Computed properties of MgLu2C2 (P-3m1)

This crystal was built from MgAl2C2 (P-3m1) by replacing Al by Lu.

The geometry is from PBE (VASP, 520 eV cutoff) under symmetry constraints. Values from the machine-learned potential PET-OMAD-S follow a separate relaxation.

Computing times, on virtual CPUs of a shared server
Method | k-points | One run
PBE (VASP) | 13×13×7 | 2.8 min on 1 CPU
rSCAN (VASP) | 13×13×7 | 2.8 min on 4 CPUs
PET-OMAD-S | n/a | under 1 s on 1 CPU
One run is the wall time to compute the 5-atom cell from scratch, at fixed geometry with those k-points, plus any analysis of its bands, orbitals and charges, which differs between methods.

The cell's proportions changed by 38% as it relaxed. A machine-learned potential finds that this structure, once disturbed, distorts and gains at least 9 meV per atom. The density of states is a broadened average over interpolated bands, and can be 20% or more from the value at the Fermi level itself. The formation energy's elemental references include diamond-cubic C.

data_MgLu2C2
_symmetry_space_group_name_H-M 'P-3m1'
_symmetry_Int_Tables_number 164
_cell_length_a 4.141
_cell_length_b 4.141
_cell_length_c 5.16
_cell_angle_alpha 90
_cell_angle_beta 90
_cell_angle_gamma 120
loop_
_atom_site_label
_atom_site_fract_x
_atom_site_fract_y
_atom_site_fract_z
C1 0.6667 0.3333 0.2271
Mg1 0 0 0
Lu1 0.3333 0.6667 0.284

Method | Formation energy (eV/atom) | Volume per atom (Å³) | Bulk modulus (GPa) | Density of states at E_F (states/eV per atom)
PBE | −0.044 | 15.32 | n/a | 0.05
PET-OMAD-S | 0.048 | 14.70 | 118 | n/a

It has no band gap in PBE, and the states at the Fermi level are mainly Lu d and C p.

At 0 K, PET-OMAD-S finds it unstable, with imaginary vibration in a supercell of 40 atoms (down to 45i cm⁻¹).